Sr3PtAl3Sn2 (P-62m)

This crystal was built from Sr3PtIn3Sn2 (P-62m) by replacing In by Al.

r2SCAN: meta-GGA DFT (VASP), gave the structure
HSE06: hybrid DFT (VASP), at the r2SCAN geometry
PBEsol: plane-wave DFT (Quantum ESPRESSO), relaxed for itself
MACE-MPA-0: machine-learned potential, relaxed for itself

Computing times, on virtual CPUs of a shared Intel Xeon server
Method | k-points | One run
r2SCAN (VASP) | 5×5×7 | not given
r2SCAN (GPAW) | 5×5×7 | 5.4 min on 8 CPUs
PBEsol (Quantum ESPRESSO) | 5×5×7 | not given
TPSS (VASP) | 5×5×7 | not given
r2SCAN-L (VASP) | 5×5×7 | not given
HSE06 (VASP) | 6×6×8 | not given
MACE-MPA-0 | n/a | under 1 s on 1 CPU
One run is the wall time to compute the 9-atom cell from scratch, at fixed geometry with those k-points, plus any analysis of its bands, orbitals and charges, which differs between methods. HSE06 (VASP) takes its exact exchange from every second k-point along each axis.

HSE06 tends to make a metal's bands too wide and its moments too large, so a GGA is often nearer to measurement. The density of states is a broadened average over interpolated bands, and can be 20% or more from the value at the Fermi level itself. The k-mesh alone can make changes of about 3% in the density of states, so its trend here is hardly resolved.

{"space_group": "P-62m (No. 189)", "abc_angstrom": [7.556, 7.556, 4.605], "angles": [90, 90, 120], "sites": [["Sr", "3f", 0, 0.4108, 0], ["Al", "3g", 0, 0.7882, 0.5], ["Sn", "2d", 0.3333, 0.6667, 0.5], ["Pt", "1a", 0, 0, 0]]}

Property | Method and value
Formation energy (eV/atom) | r2SCAN gives −0.628, PBEsol gives −0.590, MACE-MPA-0 gives −0.554
Volume per atom (Å³) | r2SCAN gives 25.30, PBEsol gives 24.43, MACE-MPA-0 gives 25.71
Bulk modulus (GPa) | MACE-MPA-0 gives 51
Density of states within 0.4 eV of E_F (states/eV per atom) | r2SCAN gives 0.43, HSE06 gives 0.37, PBEsol gives 0.45

It has no band gap in r2SCAN. It has none in HSE06 either.

At 0 K, MACE-MPA-0 finds no imaginary vibration in a supercell of 72 atoms.